Relaxed structures: CsO3Cl

In CsO3Cl, every O atom was replaced by S or Se. Each began in the structure of CsO3Cl, and the atoms and the lattice relaxed within its symmetry.

CsO3Cl (R3m), relaxed in PBEsol (VASP):
{"group": "R3m", "cell": {"a": 6.344, "c": 8.301}, "sites": [["Cl", "3a", 0, 0, 0.4909], ["Cs", "3a", 0, 0, 0.9542], ["O", "9b", 0.2068, 0.4137, 0.2263]]}

CsO3Cl (R3m), relaxed in SCAN (VASP):
{"group": "R3m", "cell": {"a": 6.379, "c": 8.105}, "sites": [["Cl", "3a", 0, 0, 0.4902], ["Cs", "3a", 0, 0, 0.9542], ["O", "9b", 0.2089, 0.4178, 0.2266]]}

CsO3Cl (R3m), relaxed in r2SCAN (GPAW):
{"group": "R3m", "cell": {"a": 6.435, "c": 8.214}, "sites": [["Cl", "3a", 0, 0, 0.4905], ["Cs", "3a", 0, 0, 0.9538], ["O", "9b", 0.2085, 0.4171, 0.2266]]}

CsO3Cl (R3m), relaxed in AM05 (SIESTA):
{"group": "R3m", "cell": {"a": 6.306, "c": 8.357}, "sites": [["Cl", "3a", 0, 0, 0.4915], ["Cs", "3a", 0, 0, 0.9508], ["O", "9b", 0.2039, 0.4079, 0.2272]]}

CsS3Cl (R3m), unstable to distortion according to a learned potential, relaxed in AM05 (SIESTA):
{"group": "R3m", "cell": {"a": 6.884, "c": 14.854}, "sites": [["Cl", "3a", 0, 0, 0.5586], ["Cs", "3a", 0, 0, 0.9805], ["S", "9b", 0.1049, 0.2099, 0.195]]}

CsSe3Cl (R3m), unstable to distortion according to a learned potential, relaxed in AM05 (SIESTA):
{"group": "R3m", "cell": {"a": 7.306, "c": 13.981}, "sites": [["Cl", "3a", 0, 0, 0.5596], ["Cs", "3a", 0, 0, 0.7901], ["Se", "9b", 0.1085, 0.5543, 0.9248]]}
